Relaxed structures: Ag2SiS3

In Ag2SiS3, one Ag atom in 12 (site 1 of 2) was replaced by Zn, Cd or Pt. All runs used one cell of 36 atoms, in which the atoms and the lattice relaxed.

Ag2SiS3 (Cc), relaxed in PBEsol:
{"group": "Cc", "cell": {"a": 6.552, "b": 12.046, "c": 6.446, "beta": 105.34}, "sites": [["Ag", "4a", 0.0353, 0.263, 0.5193], ["Ag", "4a", 0.4991, 0.4035, 0.4998], ["S", "4a", 0.1067, 0.4373, 0.3394], ["S", "4a", 0.1338, 0.2773, 0.9142], ["S", "4a", 0.1499, 0.0824, 0.4028], ["Si", "4a", 0.4797, 0.0806, 0.482]]}

Zn substituting for Ag (site 1 of 2) in Ag2SiS3 (Cc), 1 in 12, spin-polarized, relaxed in PBEsol:
36
Lattice="-1.4493 -5.9675 -6.4046 -1.4528 5.8669 -6.3043 8.2997 -0.0531 -6.5587" pbc="T T T"
S 5.735 0.802 -16.716
Ag 4.606 -1.273 -15.945
S 1.353 0.483 -13.995
S 4.792 -0.973 -13.452
S 4.453 3.177 -13.41
Si 0.224 -1.195 -13.029
Si 6.817 -0.941 -12.878
Ag 3.724 -3.116 -12.808
Ag 3.487 1.04 -12.679
Ag 6.804 2.897 -12.564
S 0.514 -0.831 -10.873
S 3.724 5.07 -10.673
S 6.903 -0.912 -10.629
S 0.451 2.604 -10.375
S 3.728 -3.342 -10.328
S 3.841 0.814 -10.218
S 7.03 2.532 -10.142
Si 2.641 -5.064 -9.894
Si -0.488 0.812 -9.709
Si 5.87 0.842 -9.747
Ag 2.81 2.993 -9.625
Ag 6.146 -3.031 -9.537
Ag 2.61 -1.313 -9.507
Ag -0.219 -2.717 -9.419
S 6.064 0.736 -7.495
S 2.718 2.978 -7.135
S -0.364 4.893 -7.064
S -0.42 -2.593 -6.966
S 2.866 -0.913 -7.037
S -0.461 0.886 -7.04
Si 4.939 -0.916 -6.59
Ag 2.048 -3.317 -6.539
Ag -1.348 -4.775 -6.319
Zn 1.759 1.016 -6.274
S 2.022 1.004 -3.951
Ag 0.953 -1.178 -3.225

Cd substituting for Ag (site 1 of 2) in Ag2SiS3 (Cc), 1 in 12, spin-polarized, relaxed in PBEsol:
36
Lattice="-1.4759 -5.9198 -6.2956 -1.4814 5.9972 -6.3664 8.358 0.0354 -6.5082" pbc="T T T"
S 5.657 1.09 -16.627
Ag 4.507 -1.015 -15.93
S 1.358 0.782 -13.987
S 4.582 3.348 -13.464
S 4.789 -0.854 -13.425
Si 6.796 -0.864 -12.87
Ag 3.742 -3.023 -12.825
Si 0.258 -0.77 -12.709
Ag 3.498 1.233 -12.724
S 3.739 5.344 -10.779
S 6.987 -0.683 -10.642
S 3.694 -3.089 -10.355
S 0.201 -0.921 -10.296
S 3.823 1.064 -10.239
S 6.964 2.721 -10.218
S 0.492 2.592 -10.093
Si 2.687 -4.835 -9.797
Si 5.857 1.003 -9.765
Ag 6.095 -2.773 -9.565
Ag 2.575 -1.009 -9.596
Si -0.684 0.92 -9.585
Ag 2.983 3.33 -9.542
Ag -0.551 -3.063 -9.053
S 6.104 0.803 -7.535
S -0.582 0.892 -7.287
S 2.975 -1.025 -7.085
S 2.77 3.349 -7.071
S -0.295 5.04 -7.039
S -0.311 -2.542 -6.686
Si 5.032 -0.903 -6.618
Cd 1.847 1.145 -6.401
Ag -1.362 -4.741 -6.302
Ag 2.241 -3.294 -6.17
Ag -1.403 3.038 -6.145
S 2.069 0.965 -3.896
Ag 0.978 -1.223 -3.148

Pt substituting for Ag (site 1 of 2) in Ag2SiS3 (Cc), 1 in 12, spin-polarized, relaxed in PBEsol:
36
Lattice="-1.5799 -6.0245 -6.1814 -1.5874 5.964 -6.1201 8.3635 -0.0356 -6.1934" pbc="T T T"
S 5.473 0.946 -15.997
Ag 4.242 -1.181 -15.426
S 0.876 0.902 -13.276
S 4.605 -1.157 -12.925
S 1.462 -2.347 -12.768
S 4.324 3.157 -12.765
Si 6.644 -1.042 -12.493
Ag 3.247 0.919 -12.484
Si -0.047 -0.912 -12.414
Ag 3.986 -3.449 -12.164
S 6.947 -0.84 -10.28
S 0.135 -0.835 -10.189
S 3.485 5.1 -10.123
S 3.799 0.794 -9.971
S 6.833 2.633 -9.83
S 3.655 -3.356 -9.733
S 0.367 2.556 -9.657
Si 2.498 -5.07 -9.398
Si 5.81 0.855 -9.416
Ag 2.456 -1.254 -9.283
Si -0.874 0.904 -9.261
Ag -0.682 -3.057 -9.221
Ag 6.133 -2.856 -9.091
Ag 2.742 2.594 -8.746
S 6.145 0.558 -7.223
S -0.588 0.686 -7.094
S -0.619 -2.737 -6.778
S 2.893 -0.783 -6.795
S -0.449 4.909 -6.849
Ag -1.538 -4.949 -6.173
Si 4.922 -1.007 -6.229
Pt 2.764 1.456 -6.211
Ag -1.533 2.783 -6.118
Ag 1.641 -2.628 -5.8
S 2.102 1.037 -3.982
Ag 1.024 -1.088 -3.274
